Relaxed structures: YCuAsP

In YCuAsP, one Y atom in 8 was replaced by Zr or Hf. All runs used one cell of 32 atoms, in which the atoms and the lattice relaxed.

YCuAsP (P4/nmm), relaxed in r2SCAN (VASP):
{"group": "P4/nmm", "origin": 2, "cell": {"a": 3.81, "c": 9.787}, "sites": [["As", "2a", 0.25, 0.75, 0], ["Cu", "2b", 0.25, 0.75, 0.5], ["P", "2c", 0.25, 0.25, 0.6497], ["Y", "2c", 0.25, 0.25, 0.2415]]}

Zr substituting for Y in YCuAsP (P4/nmm), 1 in 8, relaxed in r2SCAN (VASP):
{"group": "I4mm", "cell": {"a": 7.607, "c": 19.371}, "sites": [["As", "8d", 0, 0.2454, 0.0024], ["As", "8d", 0, 0.2473, 0.5011], ["Cu", "8d", 0, 0.2466, 0.25], ["Cu", "8d", 0, 0.2538, 0.7488], ["P", "2a", 0, 0, 0.328], ["P", "2a", 0, 0, 0.8216], ["P", "4b", 0, 0.5, 0.3252], ["P", "8c", 0.2442, 0.2442, 0.1725], ["Y", "2a", 0, 0, 0.6209], ["Y", "4b", 0, 0.5, 0.12], ["Y", "8c", 0.2498, 0.2498, 0.8803], ["Zr", "2a", 0, 0, 0.1188]]}

Zr substituting for Y in YCuAsP (P4/nmm), 1 in 8, relaxed in PBEsol (Quantum ESPRESSO):
{"group": "I4mm", "cell": {"a": 7.552, "c": 19.014}, "sites": [["As", "8d", 0, 0.2466, 0.0024], ["As", "8d", 0, 0.2485, 0.5011], ["Cu", "8d", 0, 0.2467, 0.2499], ["Cu", "8d", 0, 0.2533, 0.7487], ["P", "2a", 0, 0, 0.329], ["P", "2a", 0, 0, 0.8228], ["P", "4b", 0, 0.5, 0.3261], ["P", "8c", 0.2448, 0.2448, 0.1715], ["Y", "2a", 0, 0, 0.6216], ["Y", "4b", 0, 0.5, 0.121], ["Y", "8c", 0.2495, 0.2495, 0.8794], ["Zr", "2a", 0, 0, 0.1201]]}

Hf substituting for Y in YCuAsP (P4/nmm), 1 in 8, relaxed in r2SCAN (VASP):
{"group": "I4mm", "cell": {"a": 7.601, "c": 19.343}, "sites": [["As", "8d", 0, 0.2445, 0.0029], ["As", "8d", 0, 0.2468, 0.5012], ["Cu", "8d", 0, 0.246, 0.25], ["Cu", "8d", 0, 0.2545, 0.7484], ["Hf", "2a", 0, 0, 0.119], ["P", "2a", 0, 0, 0.3284], ["P", "2a", 0, 0, 0.8211], ["P", "4b", 0, 0.5, 0.3253], ["P", "8c", 0.2429, 0.2429, 0.1719], ["Y", "2a", 0, 0, 0.6211], ["Y", "4b", 0, 0.5, 0.1199], ["Y", "8c", 0.2496, 0.2496, 0.8805]]}

Hf substituting for Y in YCuAsP (P4/nmm), 1 in 8, relaxed in PBEsol (Quantum ESPRESSO):
{"group": "I4mm", "cell": {"a": 7.546, "c": 18.985}, "sites": [["As", "8d", 0, 0.2462, 0.0028], ["As", "8d", 0, 0.2482, 0.5012], ["Cu", "8d", 0, 0.2463, 0.25], ["Cu", "8d", 0, 0.2538, 0.7484], ["Hf", "2a", 0, 0, 0.1203], ["P", "2a", 0, 0, 0.3294], ["P", "2a", 0, 0, 0.8225], ["P", "4b", 0, 0.5, 0.3262], ["P", "8c", 0.2439, 0.2439, 0.171], ["Y", "2a", 0, 0, 0.6216], ["Y", "4b", 0, 0.5, 0.1209], ["Y", "8c", 0.2494, 0.2494, 0.8796]]}
